Relaxed structures: ZrSiO4

Biaxial strain was applied to ZrSiO4 in the (110) plane. Positive strain is tensile. The atoms and the rest of the lattice relaxed, so that the only stress is the imposed one.

ZrSiO4 (I41/a), -0.75% biaxial strain in the (110) plane, relaxed in HSE06 (VASP):
{"group": "C2/c", "cell": {"a": 6.64, "b": 10.41, "c": 4.719, "beta": 134.53}, "sites": [["O", "8f", 0.1564, 0.2031, 0.1471], ["O", "8f", 0.2413, 0.4531, 0.3341], ["Si", "4e", 0, 0.1238, 0.25], ["Zr", "4e", 0, 0.3748, 0.75]]}

ZrSiO4 (I41/a), -0.75% biaxial strain in the (110) plane, relaxed in PBEsol (VASP):
{"group": "C2/c", "cell": {"a": 6.652, "b": 10.385, "c": 4.727, "beta": 134.51}, "sites": [["O", "8f", 0.1581, 0.204, 0.1485], ["O", "8f", 0.2408, 0.454, 0.3313], ["Si", "4e", 0, 0.1236, 0.25], ["Zr", "4e", 0, 0.3747, 0.75]]}

ZrSiO4 (I41/a), -0.75% biaxial strain in the (110) plane, relaxed in r2SCAN (VASP):
{"group": "C2/c", "cell": {"a": 6.656, "b": 10.45, "c": 4.73, "beta": 134.53}, "sites": [["O", "8f", 0.1562, 0.203, 0.1472], ["O", "8f", 0.2416, 0.4529, 0.3346], ["Si", "4e", 0, 0.1239, 0.25], ["Zr", "4e", 0, 0.3748, 0.75]]}

ZrSiO4 (I41/a), +0.75% biaxial strain in the (110) plane, relaxed in HSE06 (VASP):
{"group": "C2/c", "cell": {"a": 6.654, "b": 10.567, "c": 4.729, "beta": 134.55}, "sites": [["O", "8f", 0.1573, 0.2979, 0.1479], ["O", "8f", 0.2412, 0.0479, 0.3334], ["Si", "4e", 0, 0.3761, 0.25], ["Zr", "4e", 0, 0.1251, 0.75]]}

ZrSiO4 (I41/a), +0.75% biaxial strain in the (110) plane, relaxed in PBEsol (VASP):
{"group": "C2/c", "cell": {"a": 6.664, "b": 10.542, "c": 4.736, "beta": 134.53}, "sites": [["O", "8f", 0.1588, 0.2969, 0.1489], ["O", "8f", 0.2406, 0.0469, 0.3307], ["Si", "4e", 0, 0.3763, 0.25], ["Zr", "4e", 0, 0.1252, 0.75]]}

ZrSiO4 (I41/a), +0.75% biaxial strain in the (110) plane, relaxed in r2SCAN (VASP):
{"group": "C2/c", "cell": {"a": 6.671, "b": 10.608, "c": 4.741, "beta": 134.55}, "sites": [["O", "8f", 0.157, 0.298, 0.148], ["O", "8f", 0.2415, 0.048, 0.334], ["Si", "4e", 0, 0.376, 0.25], ["Zr", "4e", 0, 0.1251, 0.75]]}

ZrSiO4 (I41/a), +1.5% biaxial strain in the (110) plane, relaxed in HSE06 (VASP):
{"group": "C2/c", "cell": {"a": 6.621, "b": 10.646, "c": 4.73, "beta": 134.13}, "sites": [["O", "8f", 0.1575, 0.2984, 0.148], ["O", "8f", 0.2415, 0.0484, 0.3331], ["Si", "4e", 0, 0.3771, 0.25], ["Zr", "4e", 0, 0.1251, 0.75]]}

ZrSiO4 (I41/a), +1.5% biaxial strain in the (110) plane, relaxed in PBEsol (VASP):
{"group": "C2/c", "cell": {"a": 6.628, "b": 10.62, "c": 4.734, "beta": 134.07}, "sites": [["O", "8f", 0.1587, 0.2974, 0.1486], ["O", "8f", 0.2409, 0.0474, 0.3302], ["Si", "4e", 0, 0.3775, 0.25], ["Zr", "4e", 0, 0.1254, 0.75]]}

ZrSiO4 (I41/a), +1.5% biaxial strain in the (110) plane, relaxed in r2SCAN (VASP):
{"group": "C2/c", "cell": {"a": 6.637, "b": 10.687, "c": 4.741, "beta": 134.13}, "sites": [["O", "8f", 0.1573, 0.2985, 0.148], ["O", "8f", 0.2419, 0.0485, 0.3337], ["Si", "4e", 0, 0.377, 0.25], ["Zr", "4e", 0, 0.1251, 0.75]]}

ZrSiO4 (I41/a), +1.5% biaxial strain in the (110) plane, other dimensions held, relaxed in HSE06 (VASP):
{"group": "C2/c", "cell": {"a": 6.69, "b": 10.646, "c": 4.766, "beta": 134.57}, "sites": [["O", "8f", 0.1576, 0.2988, 0.1483], ["O", "8f", 0.2412, 0.0486, 0.3334], ["Si", "4e", 0, 0.3761, 0.25], ["Zr", "4e", 0, 0.1249, 0.75]]}

ZrSiO4 (I41/a), +1.5% biaxial strain in the (110) plane, other dimensions held, relaxed in PBEsol (VASP):
{"group": "C2/c", "cell": {"a": 6.702, "b": 10.62, "c": 4.775, "beta": 134.57}, "sites": [["O", "8f", 0.159, 0.2978, 0.1491], ["O", "8f", 0.2405, 0.0477, 0.3308], ["Si", "4e", 0, 0.3763, 0.25], ["Zr", "4e", 0, 0.1251, 0.75]]}

ZrSiO4 (I41/a), +1.5% biaxial strain in the (110) plane, other dimensions held, relaxed in r2SCAN (VASP):
{"group": "C2/c", "cell": {"a": 6.706, "b": 10.687, "c": 4.777, "beta": 134.57}, "sites": [["O", "8f", 0.1573, 0.2988, 0.1484], ["O", "8f", 0.2415, 0.0487, 0.334], ["Si", "4e", 0, 0.3761, 0.25], ["Zr", "4e", 0, 0.1249, 0.75]]}
